Relaxed structures: BaSrSbI

In BaSrSbI, every Sb atom was replaced by As or Bi. Each began in the structure of BaSrSbI, and the atoms and the lattice relaxed within its symmetry.

BaSrSbI (R3m), relaxed in LDA (GPAW):
{"group": "R3m", "cell": {"a": 4.839, "c": 23.337}, "sites": [["Ba", "3a", 0, 0, 0.0017], ["I", "3a", 0, 0, 0.7663], ["Sb", "3a", 0, 0, 0.2573], ["Sr", "3a", 0, 0, 0.5223]]}

BaSrSbI (R3m), relaxed in r2SCAN+SOC (our DFT code):
{"group": "R3m", "cell": {"a": 4.969, "c": 24.3}, "sites": [["Ba", "3a", 0, 0, 0.0001], ["I", "3a", 0, 0, 0.2344], ["Sb", "3a", 0, 0, 0.7424], ["Sr", "3a", 0, 0, 0.4755]]}

BaSrSbI (R3m), relaxed in HISS (our DFT code):
{"group": "R3m", "cell": {"a": 4.969, "c": 24.209}, "sites": [["Ba", "3a", 0, 0, 0.9998], ["I", "3a", 0, 0, 0.7652], ["Sb", "3a", 0, 0, 0.2577], ["Sr", "3a", 0, 0, 0.5249]]}

BaSrSbI (R3m), relaxed in optB88-vdW (CP2K):
{"group": "R3m", "cell": {"a": 4.962, "c": 24.351}, "sites": [["Ba", "3a", 0, 0, 0.9997], ["I", "3a", 0, 0, 0.2336], ["Sb", "3a", 0, 0, 0.7429], ["Sr", "3a", 0, 0, 0.4761]]}

BaSrAsI (R3m), relaxed in HSE06 (our DFT code):
{"group": "R3m", "cell": {"a": 4.725, "c": 24.331}, "sites": [["As", "3a", 0, 0, 0.7421], ["Ba", "3a", 0, 0, 0.005], ["I", "3a", 0, 0, 0.2338], ["Sr", "3a", 0, 0, 0.4715]]}

BaSrAsI (R3m), relaxed in PBEsol (VASP):
{"group": "R3m", "cell": {"a": 4.659, "c": 23.88}, "sites": [["As", "3a", 0, 0, 0.258], ["Ba", "3a", 0, 0, 0.9961], ["I", "3a", 0, 0, 0.7662], ["Sr", "3a", 0, 0, 0.5272]]}

BaSrAsI (R3m), relaxed in r2SCAN (our DFT code):
{"group": "R3m", "cell": {"a": 4.724, "c": 24.296}, "sites": [["As", "3a", 0, 0, 0.2577], ["Ba", "3a", 0, 0, 0.9953], ["I", "3a", 0, 0, 0.7664], ["Sr", "3a", 0, 0, 0.5282]]}

BaSrAsI (R3m), relaxed in LDA (GPAW):
{"group": "R3m", "cell": {"a": 4.609, "c": 23.514}, "sites": [["As", "3a", 0, 0, 0.7425], ["Ba", "3a", 0, 0, 0.0032], ["I", "3a", 0, 0, 0.2332], ["Sr", "3a", 0, 0, 0.4735]]}

BaSrAsI (R3m), relaxed in r2SCAN+SOC (our DFT code):
{"group": "R3m", "cell": {"a": 4.724, "c": 24.297}, "sites": [["As", "3a", 0, 0, 0.2577], ["Ba", "3a", 0, 0, 0.9953], ["I", "3a", 0, 0, 0.7663], ["Sr", "3a", 0, 0, 0.5282]]}

BaSrAsI (R3m), relaxed in HISS (our DFT code):
{"group": "R3m", "cell": {"a": 4.721, "c": 24.213}, "sites": [["As", "3a", 0, 0, 0.2579], ["Ba", "3a", 0, 0, 0.9953], ["I", "3a", 0, 0, 0.766], ["Sr", "3a", 0, 0, 0.5284]]}

BaSrAsI (R3m), relaxed in optB88-vdW (CP2K):
{"group": "R3m", "cell": {"a": 4.729, "c": 24.318}, "sites": [["As", "3a", 0, 0, 0.2572], ["Ba", "3a", 0, 0, 0.9958], ["I", "3a", 0, 0, 0.767], ["Sr", "3a", 0, 0, 0.5275]]}

BaSrBiI (R3m), relaxed in PBEsol (VASP):
{"group": "R3m", "cell": {"a": 4.957, "c": 23.716}, "sites": [["Ba", "3a", 0, 0, 0.0024], ["Bi", "3a", 0, 0, 0.2579], ["I", "3a", 0, 0, 0.7654], ["Sr", "3a", 0, 0, 0.5219]]}

BaSrBiI (R3m), relaxed in r2SCAN (our DFT code):
{"group": "R3m", "cell": {"a": 5.029, "c": 24.309}, "sites": [["Ba", "3a", 0, 0, 0.0011], ["Bi", "3a", 0, 0, 0.2577], ["I", "3a", 0, 0, 0.7654], ["Sr", "3a", 0, 0, 0.5234]]}

BaSrBiI (R3m), relaxed in LDA (GPAW):
{"group": "R3m", "cell": {"a": 4.902, "c": 23.281}, "sites": [["Ba", "3a", 0, 0, 0.9968], ["Bi", "3a", 0, 0, 0.7426], ["I", "3a", 0, 0, 0.2339], ["Sr", "3a", 0, 0, 0.4791]]}

BaSrBiI (R3m), relaxed in r2SCAN+SOC (our DFT code):
{"group": "R3m", "cell": {"a": 5.021, "c": 24.326}, "sites": [["Ba", "3a", 0, 0, 0.999], ["Bi", "3a", 0, 0, 0.7424], ["I", "3a", 0, 0, 0.2345], ["Sr", "3a", 0, 0, 0.4765]]}

BaSrBiI (R3m), relaxed in HISS (our DFT code):
{"group": "R3m", "cell": {"a": 5.029, "c": 24.22}, "sites": [["Ba", "3a", 0, 0, 0.001], ["Bi", "3a", 0, 0, 0.2578], ["I", "3a", 0, 0, 0.7649], ["Sr", "3a", 0, 0, 0.5239]]}

BaSrBiI (R3m), relaxed in optB88-vdW (CP2K):
{"group": "R3m", "cell": {"a": 5.049, "c": 24.356}, "sites": [["Ba", "3a", 0, 0, 0.0018], ["Bi", "3a", 0, 0, 0.2572], ["I", "3a", 0, 0, 0.7661], ["Sr", "3a", 0, 0, 0.5225]]}

BaSrAsI (R3m), held on the lattice of BaSrSbI, relaxed in HSE06 (our DFT code):
{"group": "R3m", "cell": {"a": 4.968, "c": 24.347}, "sites": [["As", "3a", 0, 0, 0.2582], ["Ba", "3a", 0, 0, 0.9936], ["I", "3a", 0, 0, 0.7653], ["Sr", "3a", 0, 0, 0.5305]]}

BaSrAsI (R3m), held on the lattice of BaSrSbI, relaxed in PBEsol (VASP):
{"group": "R3m", "cell": {"a": 4.897, "c": 23.754}, "sites": [["As", "3a", 0, 0, 0.2583], ["Ba", "3a", 0, 0, 0.9948], ["I", "3a", 0, 0, 0.7655], ["Sr", "3a", 0, 0, 0.5289]]}

BaSrAsI (R3m), held on the lattice of BaSrSbI, relaxed in r2SCAN (our DFT code):
{"group": "R3m", "cell": {"a": 4.97, "c": 24.3}, "sites": [["As", "3a", 0, 0, 0.258], ["Ba", "3a", 0, 0, 0.994], ["I", "3a", 0, 0, 0.7655], ["Sr", "3a", 0, 0, 0.5301]]}

BaSrAsI (R3m), held on the lattice of BaSrSbI, relaxed in LDA (GPAW):
{"group": "R3m", "cell": {"a": 4.84, "c": 23.338}, "sites": [["As", "3a", 0, 0, 0.2578], ["Ba", "3a", 0, 0, 0.9956], ["I", "3a", 0, 0, 0.7662], ["Sr", "3a", 0, 0, 0.528]]}

BaSrAsI (R3m), held on the lattice of BaSrSbI, relaxed in r2SCAN+SOC (our DFT code):
{"group": "R3m", "cell": {"a": 4.969, "c": 24.301}, "sites": [["As", "3a", 0, 0, 0.742], ["Ba", "3a", 0, 0, 0.006], ["I", "3a", 0, 0, 0.2345], ["Sr", "3a", 0, 0, 0.4699]]}

BaSrAsI (R3m), held on the lattice of BaSrSbI, relaxed in HISS (our DFT code):
{"group": "R3m", "cell": {"a": 4.97, "c": 24.209}, "sites": [["As", "3a", 0, 0, 0.2582], ["Ba", "3a", 0, 0, 0.994], ["I", "3a", 0, 0, 0.7649], ["Sr", "3a", 0, 0, 0.5305]]}

BaSrAsI (R3m), held on the lattice of BaSrSbI, relaxed in optB88-vdW (CP2K):
{"group": "R3m", "cell": {"a": 4.962, "c": 24.35}, "sites": [["As", "3a", 0, 0, 0.2575], ["Ba", "3a", 0, 0, 0.9946], ["I", "3a", 0, 0, 0.7664], ["Sr", "3a", 0, 0, 0.5291]]}
